Relaxed structures: In5Ga3As4Sb4

One point defect at a time was put into In5Ga3As4Sb4: As-on-Ga antisite (site 2 of 3); As vacancy (site 3 of 4). The perfect cell has 32 atoms. Its lattice was held, and the atoms relaxed.

In5Ga3As4Sb4 (P1), relaxed in r2SCAN:
32
Lattice="0 8.7078 0 1.923 4.3539 -7.331 -14.7776 2.1769 0.0286" pbc="T T T"
As -0.806 6.531 -6.75
As -0.806 10.884 -6.75
Sb -4.65 8.708 -6.582
Sb -4.65 13.062 -6.582
In -13.001 8.708 -6.192
In -13.001 13.062 -6.192
In -1.917 4.354 -5.722
In -1.917 8.708 -5.722
Sb -8.847 8.707 -5.093
Sb -8.847 13.061 -5.093
Sb -12.63 6.531 -4.505
Sb -12.63 10.885 -4.505
In -6.192 4.355 -4.294
In -6.192 8.709 -4.294
In -9.955 6.53 -3.773
In -9.955 10.884 -3.773
As -1.738 4.354 -3.023
As -1.738 8.707 -3.023
Sb -5.709 6.532 -2.663
Sb -5.709 10.886 -2.663
Ga -14.109 6.531 -2.325
Ga -14.109 10.885 -2.325
In -2.952 2.177 -2.045
In -2.952 6.53 -2.045
As -9.804 2.177 -1.133
As -13.455 4.354 -1.096
As -9.804 6.53 -1.133
As -13.455 8.708 -1.096
Ga -7.335 2.177 -0.572
Ga -7.335 6.531 -0.572
Ga -11 4.354 -0.413
Ga -11 8.707 -0.413

In5Ga3As4Sb4 (P1), relaxed in PBEsol:
32
Lattice="0 8.671 0 1.9177 4.3355 -7.3187 -14.6654 2.1677 0.0472" pbc="T T T"
As -0.779 6.503 -6.738
As -0.779 10.838 -6.738
Sb -4.591 8.672 -6.562
Sb -4.591 13.007 -6.562
In -12.868 8.672 -6.167
In -12.868 13.007 -6.167
In -1.873 4.335 -5.702
In -1.873 8.67 -5.702
Sb -8.782 8.67 -5.082
Sb -8.782 13.005 -5.082
Sb -12.532 6.504 -4.478
Sb -12.532 10.84 -4.478
In -6.137 4.337 -4.286
In -6.137 8.672 -4.286
In -9.869 6.502 -3.74
In -9.869 10.837 -3.74
As -1.735 4.335 -3.019
As -1.735 8.67 -3.019
Sb -5.678 6.505 -2.645
Sb -5.678 10.84 -2.645
Ga -14.001 6.503 -2.298
Ga -14.001 10.839 -2.298
In -2.933 2.167 -2.036
In -2.933 6.503 -2.036
As -9.74 2.167 -1.11
As -13.36 4.336 -1.091
As -9.74 6.503 -1.11
As -13.36 8.671 -1.091
Ga -7.288 2.168 -0.551
Ga -7.288 6.504 -0.551
Ga -10.924 4.335 -0.407
Ga -10.924 8.671 -0.407

A neutral As-on-Ga antisite (site 2 of 3) in In5Ga3As4Sb4 (P1), 32-atom cell, relaxed in r2SCAN:
32
Lattice="0 8.7078 0 1.923 4.3539 -7.331 -14.7776 2.1769 0.0286" pbc="T T T"
As -0.795 6.548 -6.833
As -0.785 10.867 -6.825
Sb -4.651 8.706 -6.58
Sb -4.692 13.065 -6.617
In -13.021 8.676 -6.163
In -13.011 13.095 -6.16
In -1.942 4.352 -5.9
In -1.907 8.709 -5.76
Sb -8.87 8.672 -5.045
Sb -8.862 13.097 -5.044
Sb -12.625 10.884 -4.524
Sb -12.699 6.533 -4.386
In -6.188 4.373 -4.294
In -6.2 8.685 -4.292
In -9.952 10.886 -3.781
In -9.995 6.528 -3.671
As -1.797 4.358 -3.219
As -1.694 8.704 -3.069
Sb -5.682 10.884 -2.702
Sb -5.701 6.528 -2.647
Ga -14.074 10.883 -2.32
As -14.187 6.532 -2.172
In -2.917 2.181 -2.132
In -2.923 6.526 -2.12
As -9.751 2.183 -1.143
As -13.414 4.169 -1.009
As -9.845 6.526 -1.045
As -13.405 8.893 -1.007
Ga -7.296 2.19 -0.608
Ga -7.362 6.519 -0.572
Ga -10.985 4.279 -0.362
Ga -10.975 8.785 -0.36

A neutral As-on-Ga antisite (site 2 of 3) in In5Ga3As4Sb4 (P1), 32-atom cell, relaxed in PBEsol:
32
Lattice="0 8.671 0 1.9177 4.3355 -7.3187 -14.6654 2.1677 0.0472" pbc="T T T"
As -0.773 6.523 -6.817
As -0.76 10.818 -6.809
Sb -4.598 8.669 -6.561
Sb -4.637 13.01 -6.595
In -12.895 8.64 -6.136
In -12.88 13.04 -6.135
In -1.902 4.333 -5.882
In -1.873 8.673 -5.74
Sb -8.804 8.634 -5.028
Sb -8.795 13.043 -5.029
Sb -12.525 10.839 -4.494
Sb -12.594 6.505 -4.37
In -6.131 4.359 -4.283
In -6.142 8.645 -4.282
In -9.864 10.841 -3.749
In -9.909 6.501 -3.641
As -1.784 4.339 -3.211
As -1.697 8.668 -3.062
Sb -5.646 10.839 -2.69
Sb -5.667 6.501 -2.626
Ga -13.977 10.837 -2.301
As -14.072 6.504 -2.152
In -2.898 2.178 -2.121
In -2.903 6.494 -2.108
As -9.681 2.174 -1.121
As -13.322 4.164 -1.005
As -9.779 6.498 -1.019
As -13.312 8.841 -1.008
Ga -7.238 2.18 -0.595
Ga -7.311 6.492 -0.553
Ga -10.909 4.262 -0.351
Ga -10.898 8.746 -0.35

A neutral As vacancy (site 3 of 4) in In5Ga3As4Sb4 (P1), 32-atom cell, relaxed in r2SCAN:
31
Lattice="0 8.7078 0 1.923 4.3539 -7.331 -14.7776 2.1769 0.0286" pbc="T T T"
As -0.792 6.622 -6.715
In 1.144 10.8 -6.578
Sb -4.692 13.048 -6.566
Sb -4.615 8.69 -6.514
In -12.966 8.685 -6.189
In -1.749 8.998 -5.747
In -2.039 4.629 -5.553
Sb -8.874 8.652 -5.067
Sb -8.726 13.057 -5.128
Sb -12.779 6.339 -4.705
Sb -12.69 10.996 -4.654
In -6.091 4.42 -4.17
In -6.188 8.624 -4.222
In -10.085 6.421 -3.872
In -9.989 10.926 -3.86
As -1.686 8.683 -3.006
As -1.718 4.326 -2.929
Sb -5.692 10.853 -2.644
Sb -5.498 6.549 -2.462
Ga -14.043 6.516 -2.387
Ga -14.05 10.877 -2.373
In -2.927 2.103 -2.005
In -2.648 6.548 -1.665
As -9.825 6.502 -1.208
As -9.818 10.882 -1.201
As -13.423 4.344 -1.113
As -13.472 8.685 -1.12
Ga -7.339 2.198 -0.571
Ga -7.362 6.46 -0.559
Ga -11.009 8.694 -0.451
Ga -10.988 4.337 -0.408

A neutral As vacancy (site 3 of 4) in In5Ga3As4Sb4 (P1), 32-atom cell, relaxed in PBEsol:
31
Lattice="0 8.671 0 1.9177 4.3355 -7.3187 -14.6654 2.1677 0.0472" pbc="T T T"
As -0.792 6.489 -6.654
Sb -4.478 13.002 -6.574
Sb -4.561 8.687 -6.522
In 0.878 10.824 -6.524
In -12.862 8.674 -6.145
In -1.657 4.095 -5.722
In -1.741 8.81 -5.693
Sb -8.618 13.031 -5.122
Sb -8.81 8.66 -5.037
Sb -12.665 6.322 -4.631
Sb -12.64 11.018 -4.624
In -5.974 4.403 -4.235
In -6.129 8.623 -4.216
In -9.984 6.41 -3.83
In -9.94 10.941 -3.834
As -1.699 4.311 -2.989
As -1.685 8.698 -2.973
Sb -5.622 10.843 -2.628
Sb -5.497 6.521 -2.474
Ga -13.961 6.517 -2.316
Ga -13.942 10.832 -2.314
In -2.869 2.173 -1.943
In -2.665 6.499 -1.795
As -9.775 6.502 -1.173
As -9.747 10.849 -1.176
As -13.326 4.34 -1.077
As -13.459 8.677 -1.018
Ga -7.276 2.173 -0.548
Ga -7.338 6.512 -0.516
Ga -10.912 4.33 -0.393
Ga -10.984 8.686 -0.443
